Relaxed structures: NiHfP2

One point defect at a time was put into NiHfP2: P interstitial; C interstitial. The perfect cell has 32 atoms. Its lattice was held, and the atoms relaxed.

NiHfP2 (P4/nmm), relaxed in r2SCAN:
{"group": "P4/nmm", "origin": 2, "cell": {"a": 3.58, "c": 8.827}, "sites": [["Hf", "2c", 0.25, 0.25, 0.2695], ["Ni", "2a", 0.25, 0.75, 0], ["P", "2b", 0.25, 0.75, 0.5], ["P", "2c", 0.25, 0.25, 0.8429]]}

NiHfP2 (P4/nmm), relaxed in PBEsol:
{"group": "P4/nmm", "origin": 2, "cell": {"a": 3.564, "c": 8.727}, "sites": [["Hf", "2c", 0.25, 0.25, 0.269], ["Ni", "2a", 0.25, 0.75, 0], ["P", "2b", 0.25, 0.75, 0.5], ["P", "2c", 0.25, 0.25, 0.8409]]}

NiHfP2 (P4/nmm), relaxed in r2SCAN+SOC:
{"group": "P4/nmm", "origin": 2, "cell": {"a": 3.58, "c": 8.82}, "sites": [["Hf", "2c", 0.25, 0.25, 0.2695], ["Ni", "2a", 0.25, 0.75, 0], ["P", "2b", 0.25, 0.75, 0.5], ["P", "2c", 0.25, 0.25, 0.843]]}

A neutral P interstitial in NiHfP2 (P4/nmm), 32-atom cell, relaxed in r2SCAN:
{"group": "I4mm", "cell": {"a": 7.161, "c": 17.655}, "sites": [["Hf", "2a", 0, 0, 0.118], ["Hf", "2a", 0, 0, 0.6152], ["Hf", "4b", 0, 0.5, 0.1187], ["Hf", "8c", 0.244, 0.244, 0.892], ["Ni", "8d", 0, 0.2438, 0.7547], ["Ni", "8d", 0, 0.2757, 0.2445], ["P", "2a", 0, 0, 0.2803], ["P", "2a", 0, 0, 0.3944], ["P", "2a", 0, 0, 0.8335], ["P", "4b", 0, 0.5, 0.3355], ["P", "8c", 0.2434, 0.2434, 0.6711], ["P", "8d", 0, 0.2524, 0.0052], ["P", "8d", 0, 0.2651, 0.5064]]}

A neutral P interstitial in NiHfP2 (P4/nmm), 32-atom cell, relaxed in PBEsol:
{"group": "I4mm", "cell": {"a": 7.128, "c": 17.453}, "sites": [["Hf", "2a", 0, 0, 0.1181], ["Hf", "2a", 0, 0, 0.6142], ["Hf", "4b", 0, 0.5, 0.1196], ["Hf", "8c", 0.2442, 0.2442, 0.8893], ["Ni", "8d", 0, 0.2456, 0.7527], ["Ni", "8d", 0, 0.2679, 0.2462], ["P", "2a", 0, 0, 0.2927], ["P", "2a", 0, 0, 0.4086], ["P", "2a", 0, 0, 0.8315], ["P", "4b", 0, 0.5, 0.3346], ["P", "8c", 0.2454, 0.2454, 0.6699], ["P", "8d", 0, 0.2514, 0.0042], ["P", "8d", 0, 0.2678, 0.5057]]}

A neutral P interstitial in NiHfP2 (P4/nmm), 32-atom cell, relaxed in r2SCAN+SOC:
{"group": "I4mm", "cell": {"a": 7.159, "c": 17.64}, "sites": [["Hf", "2a", 0, 0, 0.1181], ["Hf", "2a", 0, 0, 0.6152], ["Hf", "4b", 0, 0.5, 0.1187], ["Hf", "8c", 0.2439, 0.2439, 0.892], ["Ni", "8d", 0, 0.2438, 0.7546], ["Ni", "8d", 0, 0.2757, 0.2445], ["P", "2a", 0, 0, 0.2803], ["P", "2a", 0, 0, 0.3944], ["P", "2a", 0, 0, 0.8335], ["P", "4b", 0, 0.5, 0.3356], ["P", "8c", 0.2434, 0.2434, 0.6711], ["P", "8d", 0, 0.2524, 0.0052], ["P", "8d", 0, 0.2651, 0.5064]]}

A neutral C interstitial in NiHfP2 (P4/nmm), 32-atom cell, relaxed in r2SCAN:
33
Lattice="0 7.1607 0 -7.1607 0 0 3.5804 3.5804 8.8274" pbc="T T T"
Ni -3.58 3.58 0.032
Ni -3.58 7.161 0.031
Ni 0 7.161 0.035
Ni 0 3.58 0.083
P -3.58 1.794 1.345
P -3.58 5.366 1.345
P 0 1.778 1.353
P 0 5.383 1.353
Hf -5.39 3.58 2.319
Hf -1.771 3.58 2.319
Hf -5.366 7.161 2.361
Hf -1.795 7.161 2.361
P -3.58 3.58 4.281
P -5.379 1.825 4.351
P -1.782 1.825 4.351
P 0 3.58 4.362
P -5.379 5.335 4.351
P -1.782 5.335 4.351
P -3.58 7.161 4.364
P 0 7.161 4.351
C -3.58 7.161 6.189
Hf -3.58 5.064 6.426
Hf 0 5.394 6.381
Hf 0 8.928 6.381
Hf -3.58 9.258 6.426
P -1.886 7.161 7.303
P 1.886 7.161 7.303
P -1.718 3.58 7.431
P 1.718 3.58 7.431
Ni -1.79 5.422 8.67
Ni 1.79 5.422 8.67
Ni -1.79 8.9 8.67
Ni 1.79 8.9 8.67

A neutral C interstitial in NiHfP2 (P4/nmm), 32-atom cell, relaxed in PBEsol:
33
Lattice="0 7.1277 0 -7.1277 0 0 3.5639 3.5639 8.7266" pbc="T T T"
Ni -3.564 3.564 0.011
Ni -3.564 7.128 0.028
Ni 0 7.128 0.034
Ni 0 3.564 0.064
P -3.564 1.791 1.343
P -3.564 5.336 1.343
P 0 1.773 1.355
P 0 5.355 1.355
Hf -5.365 3.564 2.287
Hf -1.762 3.564 2.287
Hf -5.34 7.128 2.327
Hf -1.788 7.128 2.327
P -3.564 3.564 4.225
P -5.354 1.816 4.303
P -1.774 1.816 4.303
P 0 3.564 4.316
P -5.354 5.312 4.303
P -1.774 5.312 4.303
P -3.564 7.128 4.292
P 0 7.128 4.301
C -3.564 7.128 6.11
Hf 0 5.372 6.316
Hf 0 8.883 6.316
Hf -3.564 5.039 6.355
Hf -3.564 9.216 6.355
P -1.885 7.128 7.201
P 1.885 7.128 7.201
P -1.707 3.564 7.337
P 1.707 3.564 7.337
Ni -1.783 5.395 8.589
Ni 1.783 5.395 8.589
Ni -1.783 8.861 8.589
Ni 1.783 8.861 8.589

A neutral C interstitial in NiHfP2 (P4/nmm), 32-atom cell, relaxed in r2SCAN+SOC:
33
Lattice="0 7.1595 0 -7.1595 0 0 3.5797 3.5797 8.8199" pbc="T T T"
Ni -3.58 3.58 0.036
Ni -3.58 7.159 0.032
Ni 0 7.159 0.036
Ni 0 3.58 0.085
P -3.58 1.793 1.345
P -3.58 5.366 1.345
P 0 1.777 1.352
P 0 5.382 1.352
Hf -5.389 3.58 2.317
Hf -1.771 3.58 2.317
Hf -5.364 7.159 2.359
Hf -1.796 7.159 2.359
P -5.377 1.824 4.348
P -1.782 1.824 4.348
P -3.58 3.58 4.277
P -5.377 5.335 4.348
P -1.782 5.335 4.348
P 0 7.159 4.346
P 0 3.58 4.359
P -3.58 7.159 4.362
C -3.58 7.159 6.188
Hf -3.58 5.062 6.42
Hf 0 5.394 6.376
Hf 0 8.925 6.376
Hf -3.58 9.257 6.42
P -1.885 7.159 7.297
P 1.885 7.159 7.297
P -1.718 3.58 7.424
P 1.718 3.58 7.424
Ni -1.789 5.421 8.66
Ni 1.789 5.421 8.66
Ni -1.789 8.898 8.66
Ni 1.789 8.898 8.66
